Relaxed structures from a DFT study of Na on Ga's site in GaAs (F-43m)

They can include metastable forms, forms that only their symmetry keeps from distorting, and reference structures, such as a clean host or a free molecule. Many lattices were held, and may come from another functional.

A supercell with the defect (32 As, 31 Ga and 1 Na atoms, charge -2), relaxed in r2SCAN:
64
Lattice="0 11.3437 0 -11.3437 0 0 0 0 11.3437" pbc="T T T"
Ga -5.672 0 0.001
Ga -5.673 5.671 0
Ga 0 5.671 0.001
Na -0.007 11.338 -0.001
Ga -8.5 2.843 0.055
Ga -2.846 8.497 0.055
As -4.237 1.415 1.414
As -1.414 4.238 1.414
As -7.067 4.277 1.419
As -9.928 7.107 1.414
As -4.277 7.066 1.419
As -7.105 9.93 1.414
As -9.849 1.494 1.493
As -1.499 9.845 1.499
Ga -8.5 0.054 2.844
Ga -11.289 2.843 2.844
Ga -5.667 2.827 2.828
Ga -8.516 5.677 2.828
Ga -2.828 5.666 2.828
Ga -5.678 8.515 2.828
Ga -0.054 8.498 2.846
Ga -2.846 11.29 2.846
As -1.414 1.415 4.237
As -9.928 9.93 4.237
As -7.067 1.42 4.276
As -9.923 4.277 4.276
As -4.25 4.251 4.25
As -7.092 7.094 4.25
As -1.419 7.067 4.277
As -4.277 9.925 4.277
Ga -5.673 0 5.672
Ga 0 0 5.672
Ga -8.516 2.827 5.678
Ga -2.828 2.827 5.667
Ga -5.672 5.672 5.673
Ga -0.001 5.671 5.672
Ga -8.516 8.516 5.667
Ga -2.828 8.516 5.678
As -9.928 1.415 7.106
As -4.277 1.42 7.066
As -7.092 4.251 7.093
As -1.419 4.278 7.066
As -9.924 7.067 7.066
As -4.25 7.094 7.093
As -7.066 9.925 7.066
As -1.414 9.93 7.106
Ga -2.845 0.054 8.499
Ga -5.678 2.827 8.516
Ga -0.054 2.845 8.499
Ga -8.516 5.666 8.516
Ga -2.828 5.677 8.517
Ga -11.29 8.498 8.499
Ga -5.666 8.516 8.517
Ga -8.499 11.29 8.499
As -1.497 1.499 9.846
As -9.845 9.847 9.846
As -7.105 1.415 9.929
As -9.928 4.238 9.929
As -4.277 4.278 9.923
As -7.066 7.067 9.923
As -1.414 7.107 9.929
As -4.237 9.93 9.929
Ga -2.845 2.845 11.29
Ga -8.499 8.499 11.29

A supercell with the defect (108 As, 107 Ga and 1 Na atoms, charge -2), relaxed in r2SCAN:
216
Lattice="0 17.0155 0 -17.0155 0 0 0 0 17.0155" pbc="T T T"
Ga -11.363 0 0
Ga -5.652 0 0
Na 0 0 0
Ga -8.508 2.834 0
Ga -11.323 5.692 0.004
Ga 0 5.652 0
Ga -14.181 8.508 0
Ga -8.508 8.508 0
Ga -2.834 8.508 0
Ga -5.692 11.323 0.004
Ga 0 11.363 0
Ga -8.508 14.181 0
Ga -14.166 2.85 0.058
Ga -2.85 14.166 0.058
As -9.93 1.417 1.417
As -4.232 1.414 1.415
As -1.415 4.232 1.415
As -12.724 4.291 1.419
As -7.089 4.254 1.42
As -15.599 7.086 1.417
As -9.914 7.102 1.424
As -4.254 7.088 1.42
As -12.762 9.927 1.42
As -7.102 9.913 1.424
As -1.417 9.929 1.417
As -4.291 12.724 1.419
As -15.601 12.783 1.415
As -9.927 12.762 1.42
As -12.784 15.601 1.415
As -7.086 15.598 1.417
As -15.511 1.505 1.505
As -1.505 15.51 1.505
Ga -8.508 0 2.834
Ga -14.165 0.058 2.85
Ga -16.957 2.85 2.85
Ga -11.344 2.84 2.84
Ga -5.657 2.822 2.822
Ga -14.175 5.672 2.84
Ga -8.504 5.67 2.837
Ga -2.822 5.657 2.822
Ga -11.346 8.511 2.837
Ga -5.67 8.504 2.837
Ga 0 8.508 2.834
Ga -8.511 11.346 2.837
Ga -2.84 11.344 2.84
Ga -14.194 11.359 2.822
Ga -11.358 14.194 2.822
Ga -5.671 14.176 2.84
Ga -0.058 14.166 2.85
Ga -2.85 16.957 2.85
As -1.415 1.414 4.232
As -4.249 4.249 4.249
As -12.767 12.767 4.249
As -15.601 15.601 4.232
As -12.724 1.418 4.291
As -7.089 1.419 4.254
As -15.597 4.291 4.291
As -9.921 4.257 4.258
As -12.758 7.094 4.258
As -7.088 7.088 4.256
As -1.42 7.088 4.254
As -15.596 9.927 4.254
As -9.928 9.927 4.256
As -4.258 9.921 4.258
As -1.419 12.724 4.291
As -7.095 12.758 4.258
As -9.927 15.596 4.254
As -4.291 15.597 4.291
Ga -11.323 0.005 5.692
Ga 0 0 5.652
Ga -14.175 2.84 5.671
Ga -8.504 2.837 5.67
Ga -2.822 2.822 5.657
Ga -17.011 5.692 5.692
Ga -11.343 5.672 5.672
Ga -5.666 5.666 5.666
Ga -14.179 8.511 5.67
Ga -8.508 8.508 5.67
Ga -2.837 8.504 5.67
Ga -11.349 11.35 5.666
Ga -5.672 11.343 5.672
Ga -0.004 11.323 5.692
Ga -14.194 14.194 5.657
Ga -8.511 14.179 5.67
Ga -2.84 14.176 5.671
Ga -5.692 17.011 5.692
As -15.599 1.417 7.086
As -9.914 1.423 7.102
As -4.254 1.419 7.089
As -12.758 4.257 7.095
As -7.088 4.256 7.088
As -1.42 4.254 7.089
As -15.592 7.102 7.102
As -9.925 7.091 7.091
As -4.256 7.088 7.088
As -12.76 9.927 7.088
As -7.091 9.925 7.091
As -1.424 9.913 7.102
As -15.596 12.762 7.089
As -9.928 12.76 7.088
As -4.258 12.758 7.095
As -12.762 15.596 7.089
As -7.102 15.592 7.102
As -1.417 15.598 7.086
Ga -14.181 0 8.508
Ga -8.508 0 8.508
Ga -2.834 0 8.508
Ga -11.346 2.837 8.511
Ga -5.67 2.837 8.504
Ga 0 2.834 8.508
Ga -14.179 5.67 8.511
Ga -8.508 5.671 8.508
Ga -2.837 5.67 8.504
Ga -11.345 8.508 8.508
Ga -5.67 8.508 8.508
Ga 0 8.508 8.508
Ga -14.179 11.346 8.504
Ga -8.508 11.345 8.508
Ga -2.837 11.346 8.511
Ga -11.346 14.179 8.504
Ga -5.67 14.179 8.511
Ga 0 14.181 8.508
As -12.762 1.419 9.927
As -7.102 1.423 9.914
As -1.417 1.417 9.93
As -15.596 4.254 9.927
As -9.928 4.256 9.928
As -4.258 4.257 9.921
As -12.76 7.088 9.928
As -7.091 7.091 9.925
As -1.424 7.102 9.914
As -15.592 9.913 9.914
As -9.925 9.925 9.925
As -4.256 9.927 9.928
As -12.758 12.758 9.921
As -7.088 12.76 9.928
As -1.42 12.762 9.927
As -15.599 15.598 9.93
As -9.914 15.592 9.914
As -4.254 15.596 9.927
Ga -5.692 0.005 11.323
Ga -8.511 2.837 11.346
Ga -2.84 2.84 11.344
Ga -11.349 5.666 11.349
Ga -5.672 5.672 11.343
Ga -0.004 5.692 11.323
Ga -14.179 8.504 11.346
Ga -8.508 8.508 11.345
Ga -2.837 8.511 11.346
Ga -17.011 11.323 11.323
Ga -11.343 11.343 11.343
Ga -5.666 11.35 11.349
Ga -14.175 14.176 11.344
Ga -8.504 14.179 11.346
Ga -11.323 17.011 11.323
Ga 0 0 11.363
Ga -14.194 2.822 11.358
Ga -2.822 14.194 11.358
As -4.291 1.418 12.724
As -1.419 4.291 12.724
As -15.597 12.724 12.724
As -12.724 15.597 12.724
As -15.601 1.414 12.784
As -9.927 1.419 12.762
As -12.767 4.249 12.767
As -7.095 4.257 12.758
As -15.596 7.088 12.762
As -9.928 7.088 12.76
As -4.258 7.094 12.758
As -12.758 9.921 12.758
As -7.088 9.927 12.76
As -1.42 9.927 12.762
As -9.921 12.758 12.758
As -4.249 12.767 12.767
As -7.089 15.596 12.762
As -1.415 15.601 12.784
Ga -8.508 0 14.181
Ga -2.85 0.058 14.165
Ga -11.358 2.822 14.194
Ga -5.671 2.84 14.175
Ga -0.058 2.85 14.165
Ga -14.194 5.657 14.194
Ga -8.511 5.67 14.179
Ga -2.84 5.672 14.175
Ga -11.346 8.504 14.179
Ga -5.67 8.511 14.179
Ga 0 8.508 14.181
Ga -14.175 11.344 14.175
Ga -8.504 11.346 14.179
Ga -2.822 11.359 14.194
Ga -16.957 14.166 14.165
Ga -11.344 14.176 14.175
Ga -5.657 14.194 14.194
Ga -14.166 16.957 14.165
As -1.505 1.505 15.511
As -15.511 15.51 15.511
As -12.784 1.414 15.601
As -7.086 1.417 15.599
As -15.601 4.232 15.601
As -9.927 4.254 15.596
As -4.291 4.291 15.597
As -12.762 7.088 15.596
As -7.102 7.102 15.592
As -1.417 7.086 15.599
As -15.599 9.929 15.599
As -9.914 9.913 15.592
As -4.254 9.927 15.596
As -12.724 12.724 15.597
As -7.089 12.762 15.596
As -1.415 12.783 15.601
As -9.93 15.598 15.599
As -4.232 15.601 15.601
Ga -2.85 2.85 16.957
Ga -5.692 5.692 17.011
Ga -11.323 11.323 17.011
Ga -14.166 14.166 16.957

A supercell with the defect (32 As, 31 Ga and 1 Na atoms, charge -2), relaxed in HSE06 with r2SCAN's correction to the forces for the k-mesh:
64
Lattice="0 11.3332 0 -11.3332 0 0 0 0 11.3332" pbc="T T T"
Ga -5.667 0 0
Na 0 0 0
Ga -5.667 5.666 0
Ga 0 5.666 0
Ga -8.49 2.843 0.052
Ga -2.844 8.49 0.052
As -4.234 1.414 1.413
As -1.413 4.235 1.413
As -7.06 4.274 1.418
As -9.919 7.099 1.413
As -4.273 7.06 1.418
As -7.098 9.92 1.413
As -9.834 1.499 1.499
As -1.499 9.835 1.499
Ga -8.49 0.052 2.844
Ga -11.281 2.843 2.844
Ga -5.662 2.825 2.826
Ga -8.508 5.672 2.826
Ga -2.826 5.661 2.826
Ga -5.672 8.508 2.826
Ga -0.052 8.49 2.844
Ga -2.844 11.281 2.844
As -1.413 1.414 4.234
As -4.247 4.247 4.247
As -7.086 7.087 4.247
As -9.919 9.92 4.234
As -7.06 1.419 4.273
As -9.914 4.274 4.273
As -1.418 7.06 4.273
As -4.273 9.915 4.273
Ga -5.667 0 5.667
Ga 0 0 5.667
Ga -8.508 2.825 5.672
Ga -2.826 2.825 5.662
Ga -5.667 5.666 5.667
Ga 0 5.666 5.667
Ga -8.508 8.508 5.662
Ga -2.826 8.508 5.672
As -9.919 1.414 7.098
As -4.273 1.419 7.06
As -7.086 4.247 7.086
As -1.418 4.274 7.06
As -9.914 7.06 7.06
As -4.247 7.087 7.086
As -7.06 9.915 7.06
As -1.413 9.92 7.098
Ga -2.844 0.052 8.49
Ga -5.672 2.825 8.508
Ga -0.052 2.843 8.49
Ga -8.508 5.661 8.508
Ga -2.826 5.672 8.508
Ga -11.281 8.49 8.49
Ga -5.662 8.508 8.508
Ga -8.49 11.281 8.49
As -1.499 1.499 9.834
As -9.834 9.835 9.834
As -7.098 1.414 9.919
As -9.919 4.235 9.919
As -4.273 4.274 9.914
As -7.06 7.06 9.914
As -1.413 7.099 9.919
As -4.234 9.92 9.919
Ga -2.844 2.843 11.281
Ga -8.49 8.49 11.281

A supercell with the defect (32 As, 31 Ga and 1 Na atoms, charge -2), relaxed in PBEsol with r2SCAN's correction to the forces for the k-mesh:
64
Lattice="0 11.3667 0 -11.3667 0 0 0 0 11.3667" pbc="T T T"
Ga -5.684 0 0
Na 0 0 0
Ga -5.684 5.683 0
Ga 0 5.683 0
Ga -8.515 2.852 0.054
Ga -2.853 8.514 0.054
As -4.244 1.417 1.417
As -1.417 4.244 1.417
As -7.08 4.286 1.423
As -9.949 7.123 1.417
As -4.285 7.081 1.423
As -7.122 9.95 1.417
As -9.871 1.496 1.495
As -1.495 9.872 1.495
Ga -5.678 2.832 2.833
Ga -8.534 5.689 2.833
Ga -2.833 5.677 2.833
Ga -5.69 8.534 2.833
Ga -8.515 0.054 2.853
Ga -11.313 2.852 2.853
Ga -0.054 8.514 2.853
Ga -2.853 11.312 2.853
As -1.417 1.417 4.244
As -9.949 9.95 4.244
As -7.08 1.423 4.286
As -9.943 4.286 4.286
As -4.259 4.259 4.259
As -7.107 7.108 4.259
As -1.423 7.081 4.286
As -4.285 9.944 4.286
Ga -5.684 0 5.684
Ga 0 0 5.684
Ga -8.534 2.832 5.69
Ga -2.833 2.832 5.678
Ga -5.684 5.683 5.684
Ga 0 5.683 5.684
Ga -8.534 8.534 5.678
Ga -2.833 8.534 5.69
As -9.949 1.417 7.122
As -4.285 1.423 7.08
As -7.107 4.259 7.107
As -1.423 4.286 7.08
As -9.943 7.081 7.08
As -4.259 7.108 7.107
As -7.08 9.944 7.08
As -1.417 9.95 7.122
Ga -2.853 0.054 8.515
Ga -5.69 2.832 8.534
Ga -0.054 2.852 8.515
Ga -8.534 5.677 8.534
Ga -2.833 5.689 8.534
Ga -11.313 8.514 8.515
Ga -5.678 8.534 8.534
Ga -8.515 11.312 8.515
As -7.122 1.417 9.949
As -1.495 1.496 9.871
As -9.949 4.244 9.949
As -4.285 4.286 9.943
As -7.08 7.081 9.943
As -1.417 7.123 9.949
As -9.871 9.872 9.871
As -4.244 9.95 9.949
Ga -2.853 2.852 11.313
Ga -8.515 8.514 11.313
